Monoclinic SrAg2Se2 from first principles

This crystal was modelled from SrAg2Te2 (P-3m1) by relaxing it anew from a structure of space group C2/c, then replacing Te by Se.

Method
Our DFT code relaxed the cell in HSE06, with our DFT code's soft PAW datasets, plane waves to 420 eV, Gaussian smearing of 0.02 eV. That geometry also served for r2SCAN+SOC (our DFT code). A copy was also relaxed with r2SCAN (our DFT code).

Computing times, on virtual CPUs of a shared AMD EPYC server
Method | k-points | One run
HSE06 (our DFT code) | 6×6×4 | 89 s on 8 CPUs
r2SCAN (our DFT code) | 6×6×4 | 2.1 min on 1 CPU
r2SCAN+SOC (our DFT code) | 6×6×4 | 2.1 min on 4 CPUs
TASK (GPAW) | 6×6×4 | not given
B1WC (VASP) | 3×3×2 | not given
One run is the wall time to compute the 10-atom cell from scratch, at fixed geometry with those k-points, plus any analysis of its bands, orbitals and charges, which differs between methods.

Properties
Property | Method and value
Band gap (eV) | HSE06 gives 1.57, r2SCAN gives 1.06, r2SCAN+SOC gives 1.12
Formation energy (eV/atom) | HSE06 gives −0.964, r2SCAN gives −0.981
Volume per atom (Å³) | HSE06 gives 26.34, r2SCAN gives 25.75
Harmonic-mean electron mass (m_e) | HSE06 gives 0.206, r2SCAN gives 0.212, r2SCAN+SOC gives 0.212

PBEsol in our DFT code disagrees on the band gap, giving 0.42 eV.

Stability
At 0 K, PBEsol in our DFT code finds it unstable, with imaginary vibration at the zone centre (down to 26i cm⁻¹).

Structure
The crystal is monoclinic (C2/c). Its primitive cell in fractional coordinates:
a, b, c = 8.599, 8.599, 6.513 Å; α, β, γ = 90.75°, 90.75°, 146.8°
Sr 0.6932 0.3068 0.75
Sr 0.3068 0.6932 0.25
Ag 0.1917 0.3011 0.6312
Ag 0.8083 0.6989 0.3688
Ag 0.6989 0.8083 0.8688
Ag 0.3011 0.1917 0.1312
Se 0.3126 0.6874 0.75
Se 0.6874 0.3126 0.25
Se 0.0781 0.9219 0.75
Se 0.9219 0.0781 0.25